Computed properties of NbNi2Cu (I4/mmm)

This crystal was built from HfNi2Cu (I4/mmm) by replacing Hf by Nb.

Structure relaxed by r2SCAN in our DFT code. Relaxed separately: the hybrid HSE06 (our DFT code).

Computing times, on virtual CPUs of a shared AMD EPYC server
Method | k-points | One run
r2SCAN (our DFT code) | 13×13×13 | 46 s on 1 CPU
LAK (VASP) | 13×13×13 | not given
r2SCAN-L (VASP) | 13×13×13 | not given
HSE06 (our DFT code) | 11×11×11 | 30 s on 8 CPUs
One run is the wall time to compute the 4-atom cell from scratch, at fixed geometry with those k-points, plus any analysis of its bands, orbitals and charges, which differs between methods.

The properties listed below are for a state with no moment on Ni. The plasma energy is the unscreened one, from the bands' slopes on the Fermi surface, which was sampled on a fine grid of its own, and not on the k-mesh. It is not the plasmon's energy, which is shifted by transitions between bands. Among metals that have been measured, Drude fits to optical data mostly come within 10% of such values for simple and noble metals. They are up to about 40% lower for transition metals and their compounds, and lower still for strongly correlated ones. The mean over directions is a root mean square. The product ρλ of resistivity and mean free path follows from the Fermi surface alone, which was sampled on a fine grid of its own, and not on the k-mesh. It assumes one mean free path λ for all electrons, and gives neither ρ nor λ by itself. The smaller it is, the less resistivity a thin film's or wire's surfaces add. As a guide to real films it is rough: among metals that have been measured, fits to resistivity against thickness match it for some, and are larger for most, at times tenfold. The mean over directions is a harmonic one. HSE06 tends to make a metal's bands too wide and its moments too large, so a GGA is often nearer to measurement.

The crystal is tetragonal (I4/mmm). Its primitive cell in JSON:
{"lattice_angstrom": [[-1.8652, 1.8652, 3.5684], [1.8652, -1.8652, 3.5684], [1.8652, 1.8652, -3.5684]], "species": ["Ni", "Ni", "Cu", "Nb"], "fractional": [[0.75, 0.25, 0.5], [0.25, 0.75, 0.5], [0.5, 0.5, 0.0], [0.0, 0.0, 0.0]]}

At 0 K, PBEsol in the program VASP finds no imaginary vibration at the zone centre.

Property | Method and value
Formation energy (eV/atom) | r2SCAN gives −0.139, HSE06 gives −0.096
Volume per atom (Å³) | r2SCAN gives 12.41, HSE06 gives 12.39
Drude plasma energy (mean over directions), in eV | r2SCAN gives 2.72
Resistivity times mean free path, ρλ (mean over directions), in 10⁻¹⁶ Ω m² | r2SCAN gives 18.8

It has no band gap in r2SCAN, and the states at the Fermi level are mainly Nb d and Ni d. It has none in HSE06 either.